Computed properties of PTeAsSe2 (Cm)

The starting structure is that of As2Se3 (C2/m), with 1/2 of the As replaced by P and 1/3 of the Se replaced by Te in one ordered arrangement.

GPAW relaxed the cell in PBE+D3(BJ), with GPAW's PBE PAW data sets, plane waves to 450 eV, Gaussian smearing of 0.02 eV, D3(BJ) dispersion. That geometry also served for the hybrid HSE06@PBE (GPAW).

Computing times, on virtual CPUs of a shared server
Method | k-points | One run
PBE+D3(BJ) (GPAW) | 7×7×3 | 3.6 min on 4 CPUs
HSE06@PBE (GPAW) | 4×4×2 | 4.3 min on 2 CPUs
One run is the wall time to compute the 10-atom cell from scratch, at fixed geometry with those k-points, plus any analysis of its bands, orbitals and charges, which differs between methods.

The HSE06@PBE k-mesh misses a band edge, which was reached by a step of 0.51 eV along the PBE+D3(BJ) bands. Spin-orbit coupling is left out of the properties listed below, though the crystal holds Te. The formation energy's elemental references include orthorhombic P.

The crystal is monoclinic (Cm). Its primitive cell in JSON:
{"lattice_angstrom": [[0.0, -3.7591, 0.0], [-6.6397, 1.8795, 0.1333], [0.7488, 0.0, -9.289]], "species": ["P", "P", "As", "As", "Se", "Se", "Se", "Se", "Te", "Te"], "fractional": [[0.6137, 0.2274, 0.4374], [0.7972, 0.5945, 0.856], [0.3901, 0.7803, 0.5552], [0.2018, 0.4036, 0.1405], [0.9642, 0.9285, 0.7174], [0.0314, 0.0628, 0.2967], [0.7708, 0.5416, 0.3433], [0.6347, 0.2694, 0.9586], [0.2093, 0.4187, 0.6603], [0.3867, 0.7734, 0.0347]]}

At 0 K, the machine-learned potential PET-OMat-S+D3(BJ) finds no imaginary vibration in a supercell of 80 atoms.

Property | PBE+D3(BJ) | HSE06@PBE
Band gap (eV) | 0.13 | 0.46
Formation energy (eV/atom) | −0.024 | n/a
Volume per atom (Å³) | 23.15 | n/a